Relaxed structures: WMoS4

Sheets with different numbers of (100) layers were taken from layered WMoS4, stacked as in the bulk. Indices refer to the conventional cell of the ordered crystal (Cm). On the hexagonal axes of the simpler crystal in which Mo and W aren't told apart, (100) is of the type {0001}. Each sheet stands free in vacuum, and its atoms and in-plane lattice relaxed.

WMoS4 (Cm), relaxed in r2SCAN+D3(BJ) (VASP):
{"group": "Cm", "cell": {"a": 15.349, "b": 3.171, "c": 10.988, "beta": 126.62}, "sites": [["Mo", "2a", 0.0003, 0.5, 0.2505], ["Mo", "2a", 0.0003, 0, 0.001], ["S", "2a", 0.1264, 0.5, 0.1891], ["S", "2a", 0.1266, 0, 0.9387], ["S", "2a", 0.1266, 0, 0.439], ["S", "2a", 0.1269, 0.5, 0.6886], ["S", "2a", 0.3738, 0, 0.4778], ["S", "2a", 0.3739, 0.5, 0.2285], ["S", "2a", 0.3741, 0.5, 0.7282], ["S", "2a", 0.3742, 0, 0.9789], ["W", "2a", 0.0004, 0, 0.4997], ["W", "2a", 0.0004, 0.5, 0.75]]}

WMoS4 (Cm), relaxed in PBE+D3(BJ) (VASP):
{"group": "Cm", "cell": {"a": 15.081, "b": 3.155, "c": 10.929, "beta": 127.14}, "sites": [["Mo", "2a", 0.0003, 0, 0.001], ["Mo", "2a", 0.0004, 0.5, 0.2503], ["S", "2a", 0.1303, 0.5, 0.1923], ["S", "2a", 0.1307, 0, 0.442], ["S", "2a", 0.1307, 0, 0.9425], ["S", "2a", 0.1311, 0.5, 0.6922], ["S", "2a", 0.3696, 0, 0.4743], ["S", "2a", 0.3699, 0.5, 0.2248], ["S", "2a", 0.3699, 0.5, 0.7251], ["S", "2a", 0.3702, 0, 0.9756], ["W", "2a", 0.0004, 0.5, 0.7502], ["W", "2a", 0.0004, 0, 0.4996]]}

A sheet of WMoS4 (Cm), 2 layers, relaxed in r2SCAN+D3(BJ) (VASP):
24
Lattice="3.1711 0 0 0 10.9884 0 0 0 22.1537" pbc="T T F"
S 1.586 0.919 6.419
S 0 3.663 6.415
S 1.586 6.403 6.414
S 0 9.153 6.417
Mo 0 0.005 7.975
Mo 1.586 2.747 7.975
W 0 5.485 7.975
W 1.586 8.236 7.975
S 1.586 0.918 9.529
S 0 3.663 9.532
S 1.586 6.403 9.534
S 0 9.153 9.53
S 0 1.823 12.62
S 1.586 4.573 12.623
S 0 7.327 12.624
S 1.586 10.072 12.62
W 1.586 0.905 14.179
W 0 3.656 14.179
Mo 1.586 6.414 14.179
Mo 0 9.156 14.178
S 0 1.823 15.74
S 1.586 4.573 15.736
S 0 7.328 15.734
S 1.586 10.072 15.737

A sheet of WMoS4 (Cm), 2 layers, relaxed in PBE+D3(BJ) (VASP):
24
Lattice="3.155 0 0 0 10.9311 0 0 0 22.1537" pbc="T T F"
S 1.577 0.914 6.487
S 0 3.639 6.483
S 1.577 6.369 6.479
S 0 9.109 6.483
Mo 0 0.006 8.055
Mo 1.577 2.73 8.055
W 0 5.455 8.055
W 1.577 8.195 8.055
S 1.577 0.913 9.619
S 0 3.639 9.623
S 1.577 6.37 9.627
S 0 9.109 9.623
S 0 1.814 12.526
S 1.577 4.553 12.53
S 0 7.289 12.533
S 1.577 10.015 12.529
W 1.577 0.899 14.099
W 0 3.64 14.099
Mo 1.577 6.382 14.099
Mo 0 9.106 14.099
S 0 1.814 15.675
S 1.577 4.554 15.67
S 0 7.289 15.666
S 1.577 10.015 15.67
